Relaxed structures: MgZnW2O8

Hydrostatic pressure was applied to MgZnW2O8. The atoms and the lattice relaxed at each pressure.

MgZnW2O8 (P2), at 4 GPa, relaxed in PBE (Quantum ESPRESSO):
{"group": "P2", "cell": {"a": 4.692, "b": 5.718, "c": 4.941, "beta": 90.43}, "sites": [["Mg", "1d", 0.5, 0.67, 0.5], ["O", "2e", 0.2175, 0.8945, 0.6852], ["O", "2e", 0.2182, 0.1067, 0.1848], ["O", "2e", 0.2571, 0.6237, 0.1537], ["O", "2e", 0.2572, 0.3797, 0.6497], ["W", "1a", 0, 0.818, 0], ["W", "1b", 0, 0.1813, 0.5], ["Zn", "1c", 0.5, 0.3217, 0]]}

MgZnW2O8 (P2), at 8 GPa, relaxed in PBE (Quantum ESPRESSO):
{"group": "P2", "cell": {"a": 4.652, "b": 5.667, "c": 4.91, "beta": 90.29}, "sites": [["Mg", "1d", 0.5, 0.6699, 0.5], ["O", "2e", 0.2201, 0.895, 0.6846], ["O", "2e", 0.2205, 0.1056, 0.1843], ["O", "2e", 0.2575, 0.3823, 0.6509], ["O", "2e", 0.2576, 0.621, 0.1553], ["W", "1a", 0, 0.817, 0], ["W", "1b", 0, 0.1822, 0.5], ["Zn", "1c", 0.5, 0.323, 0]]}

MgZnW2O8 (P2), at 12 GPa, relaxed in PBE (Quantum ESPRESSO):
{"group": "P2", "cell": {"a": 4.615, "b": 5.623, "c": 4.88, "beta": 90.17}, "sites": [["Mg", "1d", 0.5, 0.67, 0.5], ["O", "2e", 0.2224, 0.8958, 0.6842], ["O", "2e", 0.2226, 0.1045, 0.1839], ["O", "2e", 0.2577, 0.3847, 0.6523], ["O", "2e", 0.2579, 0.6187, 0.157], ["W", "1a", 0, 0.816, 0], ["W", "1b", 0, 0.183, 0.5], ["Zn", "1c", 0.5, 0.3237, 0]]}
